Pd2PtNi12 (C2/m)

Pd2PtNi12 was modelled from PdNi4 (R-3m; itself made from Ni by substitution) by replacing 33.3% of the Pd by Pt in an ordered pattern.

Structure relaxed by PBE in our DFT code. Relaxed separately: the machine-learned potential MACE-MPA-0.

Computing times, on virtual CPUs of a shared Intel Xeon (Granite Rapids) server
Method | k-points | One run
PBE (our DFT code) | 8×8×3 | 1.8 min on 8 CPUs
MACE-MPA-0 | n/a | under 1 s on 1 CPU
One run is the wall time to compute the 15-atom cell from scratch, at fixed geometry with those k-points, plus any analysis of its bands, orbitals and charges, which differs between methods.

The density of states is a broadened average over interpolated bands, and can be 20% or more from the value at the Fermi level itself. The spins were started parallel, and another order may lie lower.

Property | PBE | MACE-MPA-0
Formation energy (eV/atom) | 0.052 | 0.054
Spin moment per atom (μB) | 0.59 | n/a
Volume per atom (Å³) | 12.03 | 12.04
Bulk modulus (GPa) | n/a | 206
Density of states within 0.4 eV of E_F (states/eV per atom) | 1.52 | n/a

It has no band gap in PBE, and the states at the Fermi level are mainly Ni d. Local-orbital PBE in the program CP2K has no result, as it didn't converge within the allowed steps. r2SCAN in our DFT code has no result, as it didn't converge within the allowed steps.

At 0 K, MACE-MPA-0 finds no imaginary vibration in a supercell of 60 atoms. In PBE it is unstable against its elements.

The crystal is monoclinic (C2/m). Its primitive cell in POSCAR format:
Pd2PtNi12
1.0
0.0012 -4.4945 0.0004
3.8905 2.2462 -0.0009
1.2951 0.7477 10.3137
Ni Pt Pd
12 1 2
Direct
0 0.598 0.2136
0.331 0.2597 0.2135
0.669 0.9287 0.2135
0.3338 0.8653 0.4041
0.6662 0.5315 0.4041
0 0.1991 0.4038
0 0.8009 0.5962
0.3338 0.4685 0.5959
0.6662 0.1347 0.5959
0.331 0.0713 0.7865
0.669 0.7403 0.7865
0 0.402 0.7864
0 0 0
0.3333 0.6667 0
0.6667 0.3333 0